Crystal record: Rb2Na2OBr2 (I4/mmm)

The starting structure is that of Na4OBr2 (I4/mmm), with half of the Na replaced by Rb in one ordered arrangement.

How was it computed?
Structure relaxed by PBE+D3(BJ) in the program VASP. Also run on that structure: the hybrid HSE06@PBE (GPAW), r2SCAN+D4 (VASP) and LDA (GPAW).

Computing times, on virtual CPUs of a shared server
Method | k-points | One run
PBE+D3(BJ) (VASP) | 5×5×5 | not given
LDA (GPAW) | 5×5×5 | 3.8 min on 2 CPUs
r2SCAN+D4 (VASP) | 5×5×5 | not given
HSE06@PBE (GPAW) | 3×3×3 | 2.3 min on 4 CPUs
One run is the wall time to compute the 7-atom cell from scratch, at fixed geometry with those k-points, plus any analysis of its bands, orbitals and charges, which differs between methods.

A machine-learned potential finds that this structure, once disturbed, distorts and gains at least 57 meV per atom. The formation energy's elemental references include the Br2 molecule.

Where are the atoms?
The crystal is tetragonal (I4/mmm). Its primitive cell in POSCAR format:
Rb2Na2OBr2
1.0
0 -5.5468 0
-5.5468 0 0
2.7734 -2.7734 -7.1515
O Na Br Rb
1 2 2 2
Direct
0 0 0
0.153 0.847 0.6939
0.847 0.153 0.3061
0.3456 0.6544 0.3087
0.6544 0.3456 0.6913
0.5 0 0
0 0.5 0

What does the calculation predict?
Property | Method and value
Band gap (eV) | PBE+D3(BJ) gives 0.98, HSE06@PBE gives 2.44, r2SCAN+D4 gives 1.36, LDA gives 0.83
Formation energy (eV/atom) | PBE+D3(BJ) gives −1.482
Volume per atom (Å³) | PBE+D3(BJ) gives 31.43
Harmonic-mean electron mass (m_e) | PBE+D3(BJ) gives 0.378

In PBE+D3(BJ) the gap is direct; the valence edge is mainly O p; the conduction edge is mainly Na s and Br s.